Computed properties of Sc4Zn3Mg (R-3m)

This crystal was derived from Sc4Zn3Al (R-3m) by replacing Al by Mg.

We optimised the atoms and lattice with plane-wave r2SCAN in our DFT code, keeping the symmetry. We then ran the hybrid HSE06 (our DFT code) on the result. For comparison we relaxed it with PBEsol (our DFT code).

Computing times, on virtual CPUs of a shared AMD EPYC server
Method | k-points | One run
r2SCAN (our DFT code) | 10×10×10 | 88 s on 1 CPU
PBEsol (our DFT code) | 10×10×10 | 58 s on 1 CPU
revTPSS (VASP) | 10×10×10 | not given
HSE06 (our DFT code) | 8×8×8 | 1.9 min on 12 CPUs
One run is the wall time to compute the 8-atom cell from scratch, at fixed geometry with those k-points, plus any analysis of its bands, orbitals and charges, which differs between methods.

The resistivity is only the part that phonons cause in a perfect, ordered crystal, by the Boltzmann equation with harmonic phonons and no thermal expansion. In tests, half of 74 compounds measured 1.1 to 2 times r2SCAN's value, or 1.2 to 2.1 times PBEsol's, in part from their defects. A quarter measured more, carbides often several times as much, and a few about a third less than was computed. The mean over directions is the inverse of the mean conductivity, and is near a polycrystal's value. HSE06 tends to make a metal's bands too wide and its moments too large, so a GGA is often nearer to measurement. The density of states is a broadened average over interpolated bands, and can be 20% or more from the value at the Fermi level itself.

Formation energy (eV/atom): r2SCAN gives −0.322, PBEsol gives −0.285
Volume per atom (Å³): r2SCAN gives 19.47, PBEsol gives 18.95
Resistivity from phonons at 300 K (mean over directions), in μΩ cm: r2SCAN gives 33.7, PBEsol gives 41.1
Bulk modulus (GPa): PBEsol gives 73
Density of states at E_F (states/eV per atom): r2SCAN gives 0.79, HSE06 gives 0.53, PBEsol gives 0.97
Shear modulus (GPa): PBEsol gives 41

It has no band gap in r2SCAN, and the states at the Fermi level are mainly Sc d. It has none in HSE06 either.

At 0 K, r2SCAN finds no imaginary vibration in a supercell of 512 atoms.

data_Sc4Zn3Mg
_symmetry_space_group_name_H-M 'R-3m'
_symmetry_Int_Tables_number 166
_cell_length_a 4.793
_cell_length_b 4.793
_cell_length_c 23.486
_cell_angle_alpha 90
_cell_angle_beta 90
_cell_angle_gamma 120
loop_
_atom_site_label
_atom_site_fract_x
_atom_site_fract_y
_atom_site_fract_z
Mg1 0 0 0.5
Sc1 0 0 0.1187
Sc2 0 0 0.3695
Zn1 0 0 0
Zn2 0 0 0.2432